Relaxed structures: LiAlO2

In LiAlO2, one Li atom in 8 was replaced by Na or Mg. All runs used one cell of 32 atoms, in which the atoms and the lattice relaxed.

LiAlO2 (P41212), relaxed in PBEsol (VASP):
{"group": "P4_12_12", "cell": {"a": 5.174, "c": 6.264}, "sites": [["Al", "4a", 0.1757, 0.1757, 0], ["Li", "4a", 0.1865, 0.1865, 0.5], ["O", "8b", 0.165, 0.7926, 0.4792]]}

Na substituting for Li in LiAlO2 (P41212), 1 in 8, relaxed in PBEsol (VASP):
32
Lattice="-5.2426 5.2426 0 -5.1631 -5.1631 0.0109 5.1962 -0.0463 6.3623" pbc="T T T"
Al -4.288 -4.241 0.02
O -4.082 -0.827 0.138
O -9.338 -0.764 0.158
O -3.762 1.8 1.427
O -3.753 -3.397 1.468
Al -3.522 -1.644 1.597
Na -6.755 1.589 1.597
Li -1.668 1.665 1.592
Al -3.575 3.571 1.592
O -1.769 -1.414 1.727
O -6.967 -1.404 1.768
O 0.84 -1.07 3.037
O -4.339 -1.085 3.057
Al -6.098 -0.915 3.241
Al -0.925 -0.878 3.174
Li -4.213 0.965 3.215
Li 0.92 1.011 3.183
O -1.133 0.884 3.271
O -6.179 0.825 3.507
O -1.491 -1.739 4.614
Al -1.713 1.662 4.74
O -1.554 3.424 4.655
Al -1.632 -3.5 4.817
Li 1.634 -1.663 4.768
Li -3.55 -1.604 4.789
O -3.474 1.52 4.943
O 1.769 1.505 4.891
O -0.795 0.966 6.05
O -0.854 -4.079 6.286
Li -0.935 -1 6.342
Al 0.944 0.885 6.316
Li 4.182 -0.97 6.364

Mg substituting for Li in LiAlO2 (P41212), 1 in 8, relaxed in PBEsol (VASP):
32
Lattice="-5.2439 5.2439 0 -5.2118 -5.2118 0.0162 5.2182 -0.0257 6.3081" pbc="T T T"
O -4.142 -0.835 0.134
O -9.391 -0.818 0.151
O -3.638 -3.455 1.444
O -3.744 1.787 1.45
Al -3.568 -1.648 1.587
Mg -6.85 1.633 1.587
Li -1.666 1.661 1.579
Al -3.572 3.567 1.579
O -1.761 -1.578 1.731
O -7.003 -1.472 1.724
O -4.382 -1.074 3.04
O 0.845 -1.07 3.023
Al -6.153 -0.942 3.187
Al -0.921 -0.919 3.175
Li -4.207 0.958 3.176
Li 0.938 0.969 3.17
O -1.107 0.85 3.275
O -6.315 0.856 3.321
O -1.527 -1.766 4.604
O -1.551 3.455 4.608
Li 1.637 -1.656 4.726
Al -1.712 1.686 4.709
Al -1.684 -3.531 4.773
Li -3.587 -1.635 4.756
O -3.476 1.528 4.879
O 1.758 1.52 4.858
O -0.848 -4.135 6.207
O -0.854 1.073 6.161
Li -0.957 -1.035 6.306
Li 4.244 -0.968 6.296
Al -4.323 0.923 6.307
Al 0.944 0.91 6.296
